Relaxed structures: FeNiB2

In FeNiB2, every Ni atom was replaced by Co or Pt. Each began in the structure of FeNiB2, and the atoms and the lattice relaxed within its symmetry.

FeNiB2 (Pmc21), relaxed in WC (SIESTA):
{"group": "Pmc2_1", "cell": {"a": 3.046, "b": 3.914, "c": 5.209}, "sites": [["B", "2a", 0, 0.3718, 0.5319], ["B", "2b", 0.5, 0.1202, 0.466], ["Fe", "2a", 0, 0.1213, 0.1779], ["Ni", "2b", 0.5, 0.3747, 0.8242]]}

FeCoB2 (Pmc21), spin-polarized, relaxed in WC (SIESTA):
{"group": "Pmc2_1", "cell": {"a": 3.018, "b": 3.923, "c": 5.22}, "sites": [["B", "2a", 0, 0.3803, 0.5359], ["B", "2b", 0.5, 0.1305, 0.4645], ["Co", "2b", 0.5, 0.3726, 0.8217], ["Fe", "2a", 0, 0.1223, 0.1779]]}

FePtB2 (Pmc21), relaxed in WC (SIESTA):
{"group": "Pmc2_1", "cell": {"a": 3.185, "b": 4.111, "c": 5.622}, "sites": [["B", "2a", 0, 0.3388, 0.5239], ["B", "2b", 0.5, 0.1076, 0.4699], ["Fe", "2a", 0, 0.1162, 0.1776], ["Pt", "2b", 0.5, 0.377, 0.8286]]}

FePtB2 (Pmc21), held on the lattice of FeNiB2, relaxed in PBEsol (VASP):
{"group": "Pmc2_1", "cell": {"a": 3.039, "b": 3.902, "c": 5.179}, "sites": [["B", "2a", 0, 0.3439, 0.5274], ["B", "2b", 0.5, 0.1106, 0.4665], ["Fe", "2a", 0, 0.1209, 0.1791], ["Pt", "2b", 0.5, 0.3747, 0.827]]}

FePtB2 (Pmc21), held on the lattice of FeNiB2, relaxed in WC (SIESTA):
{"group": "Pmc2_1", "cell": {"a": 3.047, "b": 3.914, "c": 5.208}, "sites": [["B", "2a", 0, 0.3454, 0.528], ["B", "2b", 0.5, 0.1096, 0.466], ["Fe", "2a", 0, 0.1215, 0.1793], ["Pt", "2b", 0.5, 0.3745, 0.8267]]}
